Relaxed structures: AlB3N4

In AlB3N4, every B atom was replaced by P, Ga or In. Each began in the structure of AlB3N4, and the atoms and the lattice relaxed within its symmetry.

AlB3N4 (P-6m2), unstable to distortion according to a learned potential, relaxed in PBE+D3(BJ) (VASP):
{"group": "P-6m2", "cell": {"a": 2.705, "c": 13.549}, "sites": [["Al", "1a", 0, 0, 0], ["B", "1b", 0, 0, 0.5], ["B", "2g", 0, 0, 0.2504], ["N", "1c", "1/3", "2/3", 0], ["N", "1d", "1/3", "2/3", 0.5], ["N", "2i", "2/3", "1/3", 0.2505]]}

AlGa3N4 (P-6m2), unstable to distortion according to a learned potential, relaxed in PBE+D3(BJ) (VASP):
{"group": "P-6m2", "cell": {"a": 3.18, "c": 13.964}, "sites": [["Al", "1a", 0, 0, 0], ["Ga", "1b", 0, 0, 0.5], ["Ga", "2g", 0, 0, 0.2498], ["N", "1c", "1/3", "2/3", 0], ["N", "1d", "1/3", "2/3", 0.5], ["N", "2i", "2/3", "1/3", 0.2502]]}

AlIn3N4 (P-6m2), unstable to distortion according to a learned potential, relaxed in PBE+D3(BJ) (VASP):
{"group": "P-6m2", "cell": {"a": 3.484, "c": 14.086}, "sites": [["Al", "1a", 0, 0, 0], ["In", "1b", 0, 0, 0.5], ["In", "2g", 0, 0, 0.2429], ["N", "1c", "1/3", "2/3", 0], ["N", "1d", "1/3", "2/3", 0.5], ["N", "2i", "2/3", "1/3", 0.2511]]}
